Relaxed structures: ZrNb3Si2C6

In ZrNb3Si2C6, every Zr atom was replaced by Ti, Hf or Ta. Each began in the structure of ZrNb3Si2C6, and the atoms and the lattice relaxed within its symmetry.

TiNb3Si2C6 (P3m1), relaxed in PBE (VASP):
{"group": "P3m1", "cell": {"a": 3.277, "c": 16.571}, "sites": [["C", "1a", 0, 0, 0.1426], ["C", "1a", 0, 0, 0.6131], ["C", "1b", "1/3", "2/3", 0.4437], ["C", "1b", "1/3", "2/3", 0.7877], ["C", "1c", "2/3", "1/3", 0.2926], ["C", "1c", "2/3", "1/3", 0.9663], ["Nb", "1a", 0, 0, 0.0122], ["Nb", "1b", "1/3", "2/3", 0.6619], ["Nb", "1c", "2/3", "1/3", 0.8378], ["Si", "1b", "1/3", "2/3", 0.3295], ["Si", "1c", "2/3", "1/3", 0.1773], ["Ti", "1a", 0, 0, 0.4892]]}

HfNb3Si2C6 (P3m1), relaxed in PBE (VASP):
{"group": "P3m1", "cell": {"a": 3.313, "c": 16.784}, "sites": [["C", "1a", 0, 0, 0.1397], ["C", "1a", 0, 0, 0.621], ["C", "1b", "1/3", "2/3", 0.4358], ["C", "1b", "1/3", "2/3", 0.7933], ["C", "1c", "2/3", "1/3", 0.2875], ["C", "1c", "2/3", "1/3", 0.968], ["Hf", "1a", 0, 0, 0.4899], ["Nb", "1a", 0, 0, 0.0112], ["Nb", "1b", "1/3", "2/3", 0.6689], ["Nb", "1c", "2/3", "1/3", 0.8409], ["Si", "1b", "1/3", "2/3", 0.3237], ["Si", "1c", "2/3", "1/3", 0.1738]]}

TaNb3Si2C6 (P3m1), relaxed in PBE (VASP):
{"group": "P3m1", "cell": {"a": 3.285, "c": 16.698}, "sites": [["C", "1a", 0, 0, 0.1418], ["C", "1a", 0, 0, 0.6165], ["C", "1b", "1/3", "2/3", 0.44], ["C", "1b", "1/3", "2/3", 0.7899], ["C", "1c", "2/3", "1/3", 0.2904], ["C", "1c", "2/3", "1/3", 0.9664], ["Nb", "1a", 0, 0, 0.011], ["Nb", "1b", "1/3", "2/3", 0.6651], ["Nb", "1c", "2/3", "1/3", 0.8389], ["Si", "1b", "1/3", "2/3", 0.3252], ["Si", "1c", "2/3", "1/3", 0.1747], ["Ta", "1a", 0, 0, 0.4938]]}
